Relaxed structures: Rh5Pt

Films of Rh5Pt with (110) faces were cut to different thicknesses. Each has the bulk's composition, and bare surfaces. Indices refer to the conventional cell of the ordered crystal (P4/mmm). On the cubic axes of the simpler crystal in which Rh and Pt aren't told apart, (110) is of the type {100}. The in-plane lattice was held at the bulk's, and all atoms relaxed.

Rh5Pt (P4/mmm), relaxed in r2SCAN (VASP):
{"group": "P4/mmm", "cell": {"a": 2.705, "c": 11.51}, "sites": [["Pt", "1d", 0.5, 0.5, 0.5], ["Rh", "1a", 0, 0, 0], ["Rh", "2g", 0, 0, 0.3272], ["Rh", "2h", 0.5, 0.5, 0.1652]]}

The (110) surface of Rh5Pt (P4/mmm), 3.8 Å film, relaxed in r2SCAN (VASP):
12
Lattice="11.5093 0 0 0 3.8248 0 0 0 14.8995" pbc="T T F"
Pt 5.755 0 6.506
Rh 1.931 0 6.603
Rh 9.579 0 6.603
Rh 0 1.912 6.591
Rh 3.828 1.912 6.562
Rh 7.681 1.912 6.562
Rh 0 0 8.308
Rh 3.828 0 8.338
Rh 7.681 0 8.338
Rh 1.931 1.912 8.297
Rh 9.579 1.912 8.297
Pt 5.755 1.912 8.394

The (110) surface of Rh5Pt (P4/mmm), 3.8 Å film, relaxed in PBEsol (GPAW):
12
Lattice="11.4625 0 0 0 3.8089 0 0 0 14.8995" pbc="T T F"
Pt 5.731 0 6.514
Rh 1.919 0 6.598
Rh 9.544 0 6.598
Rh 0 1.904 6.587
Rh 3.81 1.904 6.565
Rh 7.653 1.904 6.565
Rh 0 0 8.312
Rh 3.81 0 8.335
Rh 7.653 0 8.335
Rh 1.919 1.904 8.302
Rh 9.544 1.904 8.302
Pt 5.731 1.904 8.385

The (110) surface of Rh5Pt (P4/mmm), 5.7 Å film, relaxed in r2SCAN (VASP):
18
Lattice="11.5093 0 0 0 3.8248 0 0 0 16.7991" pbc="T T F"
Pt 5.755 0 6.515
Rh 1.904 0 6.587
Rh 9.605 0 6.587
Rh 0 1.912 6.587
Rh 3.801 1.912 6.553
Rh 7.709 1.912 6.553
Rh 0 0 8.4
Rh 3.793 0 8.4
Rh 7.716 0 8.4
Rh 1.912 1.912 8.4
Pt 5.755 1.912 8.4
Rh 9.597 1.912 8.4
Rh 1.904 0 10.212
Rh 9.605 0 10.212
Rh 0 1.912 10.212
Rh 3.801 1.912 10.246
Rh 7.709 1.912 10.246
Pt 5.755 0 10.284

The (110) surface of Rh5Pt (P4/mmm), 5.7 Å film, relaxed in PBEsol (GPAW):
18
Lattice="11.4625 0 0 0 3.8089 0 0 0 16.7991" pbc="T T F"
Pt 5.731 0 6.523
Rh 1.898 0 6.589
Rh 9.565 0 6.589
Rh 0 1.904 6.59
Rh 3.788 1.904 6.558
Rh 7.675 1.904 6.558
Rh 0 0 8.4
Rh 3.781 0 8.4
Rh 7.682 0 8.4
Rh 1.905 1.904 8.4
Pt 5.731 1.904 8.4
Rh 9.558 1.904 8.4
Rh 1.898 0 10.21
Rh 9.565 0 10.21
Rh 0 1.904 10.209
Rh 3.788 1.904 10.241
Rh 7.675 1.904 10.241
Pt 5.731 0 10.276

The (110) surface of Rh5Pt (P4/mmm), 7.6 Å film, relaxed in r2SCAN (VASP):
24
Lattice="11.5093 0 0 0 3.8248 0 0 0 18.6986" pbc="T T F"
Pt 5.755 0 6.494
Rh 3.792 1.912 6.53
Rh 7.717 1.912 6.53
Rh 1.901 0 6.569
Rh 9.608 0 6.569
Rh 0 1.912 6.573
Rh 0 0 8.398
Rh 3.772 0 8.382
Rh 7.737 0 8.382
Rh 1.907 1.912 8.393
Pt 5.755 1.912 8.394
Rh 9.602 1.912 8.393
Rh 1.907 0 10.306
Pt 5.755 0 10.304
Rh 9.602 0 10.306
Rh 0 1.912 10.3
Rh 3.772 1.912 10.316
Rh 7.737 1.912 10.316
Rh 0 0 12.126
Rh 1.901 1.912 12.129
Rh 9.608 1.912 12.129
Rh 3.792 0 12.168
Rh 7.717 0 12.168
Pt 5.755 1.912 12.204

The (110) surface of Rh5Pt (P4/mmm), 7.6 Å film, relaxed in PBEsol (GPAW):
24
Lattice="11.4625 0 0 0 3.8089 0 0 0 18.6986" pbc="T T F"
Pt 5.731 0 6.508
Rh 3.781 1.904 6.541
Rh 7.682 1.904 6.541
Rh 1.894 0 6.576
Rh 9.568 0 6.576
Rh 0 1.904 6.58
Rh 0 0 8.4
Rh 3.763 0 8.385
Rh 7.7 0 8.385
Rh 1.901 1.904 8.395
Pt 5.731 1.904 8.397
Rh 9.561 1.904 8.395
Rh 1.901 0 10.304
Pt 5.731 0 10.301
Rh 9.561 0 10.304
Rh 0 1.904 10.298
Rh 3.763 1.904 10.314
Rh 7.7 1.904 10.314
Rh 0 0 12.119
Rh 1.894 1.904 12.123
Rh 9.568 1.904 12.123
Rh 3.781 0 12.158
Rh 7.682 0 12.158
Pt 5.731 1.904 12.191
